Monoclinic Sn2PtSe6 from first principles

The starting structure is that of SnSe2 (P-3m1), with 1/3 of the Sn replaced by Pt in one ordered arrangement.

Method
Structure relaxed by r2SCAN+rVV10 in our DFT code. Also run on that structure: the hybrid HSE06 (our DFT code) and the hybrid HISS+SOC (our DFT code). Relaxed separately: rVV10 (our DFT code).

Computing times, on virtual CPUs of a shared AMD EPYC server
Method | k-points | One run
r2SCAN+rVV10 (our DFT code) | 9×9×4 | 81 s on 2 CPUs
r2SCAN+rVV10 (VASP) | 9×9×4 | not given
rVV10 (our DFT code) | 9×9×4 | 1.9 min on 1 CPU
r2SCAN (our DFT code) | 9×9×4 | 84 s on 1 CPU
HSE06 (our DFT code) | 5×5×2 | 68 s on 2 CPUs
HISS+SOC (our DFT code) | 5×5×2 | 3.4 min on 8 CPUs
One run is the wall time to compute the 9-atom cell from scratch, at fixed geometry with those k-points, plus any analysis of its bands, orbitals and charges, which differs between methods.

HISS is a doubly range-separated hybrid on PBE, with exact exchange only at middle range. The density of states is a broadened average over interpolated bands, and can be 20% or more from the value at the Fermi level itself.

Structure
{"space_group": "C2/m (No. 12)", "abc_angstrom": [13.708, 3.794, 8.802], "angles": [90, 103.6, 90], "sites": [["Se", "4i", 0.1359, 0, 0.0414], ["Se", "4i", 0.5297, 0, 0.326], ["Se", "4i", 0.1844, 0, 0.6266], ["Sn", "4i", 0.3357, 0, 0.1659], ["Pt", "2c", 0, 0, 0.5]]}

Properties
Property | Method and value
Band gap (eV) | r2SCAN+rVV10 gives 0.71, HSE06 gives 1.04, rVV10 gives 0.00, HISS+SOC gives 1.22
Formation energy (eV/atom) | r2SCAN+rVV10 gives −0.460, rVV10 gives −0.340
Volume per atom (Å³) | r2SCAN+rVV10 gives 24.72, rVV10 gives 25.12
Density of states at E_F (states/eV per atom) | rVV10 gives 0.06
Highest phonon at Γ (cm⁻¹) | rVV10 gives 213

In r2SCAN+rVV10 the gap is indirect; the valence edge is mainly Se p; the conduction edge is mainly Se p and Pt d.

Stability
At 0 K, rVV10 finds no imaginary vibration at the zone centre.